Crystal record: TiAgPtAl (I-4m2)

This crystal was derived from TiCoPtAl (I-4m2) by replacing Co by Ag.

We optimised the atoms and lattice with plane-wave r2SCAN in our DFT code, keeping the symmetry. We then ran RPA@r2SCAN (VASP) on the result. For comparison we relaxed it with the hybrid HSE06 (our DFT code) and PBEsol (our DFT code).

Computing times, on virtual CPUs of a shared AMD EPYC server
Method | k-points | One run
r2SCAN (our DFT code) | 13×13×13 | 78 s on 1 CPU
r2SCAN (VASP) | 13×13×13 | not given
PBEsol (our DFT code) | 13×13×13 | 40 s on 1 CPU
r2SCAN+rVV10 (our DFT code) | 13×13×13 | 35 s on 1 CPU
HSE06 (our DFT code) | 11×11×11 | 30 s on 8 CPUs
RPA@r2SCAN (VASP) | n/a | not given
PBEsol+DMFT (w2dynamics) | 16×16×16 | not given
One run is the wall time to compute the 4-atom cell from scratch, at fixed geometry with those k-points, plus any analysis of its bands, orbitals and charges, which differs between methods. The RPA's time for a cell covers about twenty starts of its program, on the primitive cell and several k-meshes, which count as one run. DMFT's k-points and times are for primitive cells, which can have fewer atoms, and one run covers its bands and all the iterations of its loop.

The cell's proportions changed by 27% as it relaxed. To within 0.02 Å, the relaxed crystal has the higher symmetry F-43m. In a test of crystals so near a higher symmetry, about one in twenty had stopped over 1 meV per atom short of its minimum. The RPA's numerical error is about 5 meV per atom in a crystal with a clear gap and 15 in one without, or at times three times that, so it doesn't resolve smaller differences. The Fermi velocity is from interpolated bands, which at times puts it 10 to 20% too low. HSE06 tends to make a metal's bands too wide and its moments too large, so a GGA is often nearer to measurement. The density of states is a broadened average over interpolated bands, and can be 20% or more from the value at the Fermi level itself.

Tetragonal, I-4m2 (No. 119), with a = 4.454 Å, c = 6.298 Å
Al 2b (0, 0, 1/2)
Ti 2a (0, 0, 0)
Ag 2d (1/2, 0, 1/4)
Pt 2c (0, 1/2, 1/4)

At 0 K, PBEsol finds no imaginary vibration at the zone centre, though the machine-learned potential SevenNet-0 finds almost no stiffness against one strain.

Formation energy (eV/atom): r2SCAN gives −0.625, HSE06 gives −0.662, PBEsol gives −0.603, RPA@r2SCAN gives −0.593
Volume per atom (Å³): r2SCAN gives 15.61, HSE06 gives 15.57, PBEsol gives 15.38
Bulk modulus (GPa): PBEsol gives 170
Density of states at E_F (states/eV per atom): r2SCAN gives 0.39, HSE06 gives 0.26, PBEsol gives 0.44
Shear modulus (GPa): PBEsol gives 33
Highest phonon at Γ (cm⁻¹): HSE06 gives 261, PBEsol gives 258
Mean Fermi velocity (10⁵ m/s): r2SCAN gives 2.9, HSE06 gives 3.3, PBEsol gives 2.8

It has no band gap in r2SCAN. It has none in HSE06 either. The force field EAM has no result, as it relaxes the crystal to another structure. Dynamical mean-field theory (PBEsol+DMFT in w2dynamics; U = 3.7 eV and J = 0.57 eV on Ti d) describes the paramagnet at 600 K. Such results depend on U and J. The paramagnet is a Fermi liquid. It has a mass enhancement of 1.1 and no large unscreened d moment.